Trigonal Sc4IrNi2Cu from first principles

The starting structure is a calculated one from the Alexandria database (agm004797483).

r2SCAN: meta-GGA DFT (our DFT code), gave the structure
PBEsol: plane-wave DFT (our DFT code), relaxed for itself
PET-OMat-S: machine-learned potential, relaxed for itself
HSE06: hybrid DFT (our DFT code), relaxed for itself

Computing times, on virtual CPUs of a shared AMD EPYC server
Method | k-points | One run
r2SCAN (our DFT code) | 10×10×10 | 88 s on 1 CPU
r2SCAN (VASP) | 10×10×10 | not given
PBEsol (our DFT code) | 10×10×10 | 55 s on 1 CPU
TASK (VASP) | 10×10×10 | not given
r2SCAN+rVV10 (our DFT code) | 10×10×10 | 77 s on 1 CPU
HSE06 (our DFT code) | 10×10×10 | 78 s on 16 CPUs
PET-OMat-S | n/a | under 1 s on 1 CPU
One run is the wall time to compute the 8-atom cell from scratch, at fixed geometry with those k-points, plus any analysis of its bands, orbitals and charges, which differs between methods.

The properties listed below are for a state with no moment on Ni. HSE06 tends to make a metal's bands too wide and its moments too large, so a GGA is often nearer to measurement. The density of states is a broadened average over interpolated bands, and can be 20% or more from the value at the Fermi level itself. The k-mesh alone can make changes of about 3% in the density of states, so its trend here is hardly resolved.

The crystal is trigonal, R-3m (No. 166, hexagonal axes), with a = 4.503 Å, c = 22.173 Å. Its sites are Sc 6c (0, 0, 0.1241), 6c (0, 0, 0.3748); Ni 6c (0, 0, 0.2517); Cu 3b (0, 0, 1/2); Ir 3a (0, 0, 0).

Property | Method and value
Formation energy (eV/atom) | r2SCAN gives −0.620, PBEsol gives −0.588, PET-OMat-S gives −0.599, HSE06 gives −0.653
Bulk modulus (GPa) | PBEsol gives 125, PET-OMat-S gives 110
Density of states within 0.4 eV of E_F (states/eV per atom) | r2SCAN gives 0.56, PBEsol gives 0.61, HSE06 gives 0.44
Shear modulus (GPa) | PBEsol gives 56, PET-OMat-S gives 46

At 0 K, PBEsol finds no imaginary vibration at the zone centre.